Relaxed structures: Li3Ag

One point defect at a time was put into Li3Ag: Li vacancy (next to 8 Li); Ag vacancy; Li-on-Ag antisite. The perfect cell has 32 atoms. Its lattice was held, and the atoms relaxed.

Li3Ag (Fm-3m), relaxed in LDA (GPAW):
{"group": "Fm-3m", "cell": {"a": 6.256}, "sites": [["Ag", "4a", 0, 0, 0], ["Li", "4b", 0, 0, 0.5], ["Li", "8c", 0.25, 0.25, 0.25]]}

A neutral Li vacancy (next to 8 Li) in Li3Ag (Fm-3m), 32-atom cell, relaxed in LDA (GPAW):
{"group": "Fm-3m", "cell": {"a": 12.512}, "sites": [["Ag", "8c", 0.25, 0.25, 0.25], ["Ag", "24e", 0, 0, 0.2399], ["Li", "4a", 0, 0, 0], ["Li", "24d", 0, 0.25, 0.25], ["Li", "32f", 0.1161, 0.1161, 0.3839], ["Li", "32f", 0.1279, 0.1279, 0.1279]]}

A neutral Ag vacancy in Li3Ag (Fm-3m), 32-atom cell, relaxed in LDA (GPAW):
{"group": "Fm-3m", "cell": {"a": 12.512}, "sites": [["Ag", "4b", 0, 0, 0.5], ["Ag", "24d", 0, 0.25, 0.25], ["Li", "8c", 0.25, 0.25, 0.25], ["Li", "24e", 0, 0, 0.2651], ["Li", "32f", 0.1228, 0.1228, 0.1228], ["Li", "32f", 0.1279, 0.1279, 0.3721]]}

A neutral Li-on-Ag antisite in Li3Ag (Fm-3m), 32-atom cell, relaxed in LDA (GPAW):
{"group": "Fm-3m", "cell": {"a": 12.512}, "sites": [["Ag", "4b", 0, 0, 0.5], ["Ag", "24d", 0, 0.25, 0.25], ["Li", "4a", 0, 0, 0], ["Li", "8c", 0.25, 0.25, 0.25], ["Li", "24e", 0, 0, 0.2555], ["Li", "32f", 0.1254, 0.1254, 0.3746], ["Li", "32f", 0.1287, 0.1287, 0.1287]]}
